Crystal record: HfZrN2S (Cm)

This crystal was built from HfZrN2O (Cm; itself made from Zr2N2O by substitution) by replacing O by S.

How was it computed?
The geometry is from r2SCAN (VASP, 520 eV cutoff) under symmetry constraints. Single-point runs followed with the hybrid HSE06 (VASP). Values from PBEsol (VASP) follow a separate relaxation.

Computing times, on virtual CPUs of a shared Intel Xeon server
Method | k-points | One run
r2SCAN (VASP) | 7×7×3 | 4.1 min on 4 CPUs
PBEsol (VASP) | 7×7×3 | 3.8 min on 2 CPUs
mBJ (VASP) | 7×7×3 | 46 min on 2 CPUs
HSE06 (VASP) | 4×4×2 | 7.8 min on 16 CPUs
One run is the wall time to compute the 15-atom cell from scratch, at fixed geometry with those k-points, plus any analysis of its bands, orbitals and charges, which differs between methods.

The formation energy's elemental references include the S8 molecule.

What does the calculation predict?
Property | Method and value
Band gap (eV) | r2SCAN gives 1.28, HSE06 gives 1.83, PBEsol gives 0.87
Formation energy (eV/atom) | r2SCAN gives −1.903, PBEsol gives −1.759
Volume per atom (Å³) | r2SCAN gives 14.13, PBEsol gives 13.78
Harmonic-mean electron mass (m_e) | r2SCAN gives 0.601, PBEsol gives 0.577

In r2SCAN the gap is indirect; the valence edge is mainly N p and S p; the conduction edge is mainly Zr d and Hf d.

What is known of its stability?
At 0 K, the machine-learned potential MACE-MPA-0+D3(BJ) finds no imaginary vibration in a supercell of 60 atoms.

Where are the atoms?
data_HfZrN2S
_symmetry_space_group_name_H-M 'Cm'
_symmetry_Int_Tables_number 8
_cell_length_a 14.235
_cell_length_b 3.444
_cell_length_c 8.726
_cell_angle_alpha 90
_cell_angle_beta 97.6
_cell_angle_gamma 90
loop_
_atom_site_label
_atom_site_fract_x
_atom_site_fract_y
_atom_site_fract_z
N1 0.462 0 0.3503
N2 0.8245 0 0.0354
N3 0.8937 0 0.7177
N4 0.1067 0 0.2811
N5 0.1743 0 0.9677
N6 0.5382 0 0.6495
S1 0.792 0 0.3658
S2 0.2073 0 0.6329
S3 0.5006 0 0.0008
Zr1 0.3891 0 0.5588
Zr2 0.3144 0 0.893
Zr3 0.6111 0 0.4404
Hf1 0.951 0 0.2168
Hf2 0.6857 0 0.1067
Hf3 0.0492 0 0.7832